Computed properties of Cd4Sn4Se5STe2 (I4mm)

Cd4Sn4Se5STe2 was built from Pb2Sn2Se3Te (P4mm; itself made from Pb4SSe3 by substitution) by replacing Pb by Cd, then replacing 16.7% of the Se by S in an ordered pattern.

Method
VASP relaxed the cell in r2SCAN, with PBE PAW potentials (S, Se, Cd, Sn_d, Te), a 450 eV cutoff, Gaussian smearing of 0.1 eV. A copy was also relaxed with PBEsol (GPAW).

Computing times, on virtual CPUs of a shared Intel Xeon server
Method | k-points | One run
r2SCAN (VASP) | 6×6×6 | not given
PBEsol (GPAW) | 6×6×6 | 8.2 min on 8 CPUs
One run is the wall time to compute the 16-atom cell from scratch, at fixed geometry with those k-points, plus any analysis of its bands, orbitals and charges, which differs between methods.

The formation energy's elemental references include the S8 molecule. The density of states is a broadened average over interpolated bands, and can be 20% or more from the value at the Fermi level itself.

Properties
Formation energy (eV/atom): r2SCAN gives −0.450, PBEsol gives −0.390
Volume per atom (Å³): r2SCAN gives 26.29, PBEsol gives 25.09
Density of states within 0.4 eV of E_F (states/eV per atom): r2SCAN gives 0.15, PBEsol gives 0.21

It has no band gap in r2SCAN.

Stability
At 0 K, the machine-learned potential SevenNet-l3i5 finds it unstable, with imaginary vibration at the zone centre (down to 107i cm⁻¹). Its r2SCAN energy of mixing from Cd2Sn2Se3Te and Cd2Sn2S3Te in the P4mm structure is +4 meV/atom.

Structure
The crystal is tetragonal (I4mm). Its primitive cell in POSCAR format:
Cd4Sn4Se5STe2
1.0
-4.1888 4.1888 0
-4.1888 -4.1888 0
4.1888 0 11.9877
S Se Sn Te Cd
1 5 4 2 4
Direct
0.1265 0.6265 0.253
0.6294 0.1294 0.2589
0.9973 0.9973 0.9947
0.4973 0.4973 0.9947
0.3783 0.8783 0.7566
0.8788 0.3788 0.7575
0.123 0.123 0.2459
0.623 0.623 0.2459
0.9953 0.4953 0.9906
0.4935 0.9935 0.987
0.2572 0.2572 0.5143
0.7572 0.7572 0.5143
0.3786 0.3786 0.7573
0.8786 0.8786 0.7573
0.2376 0.7376 0.4752
0.7483 0.2483 0.4967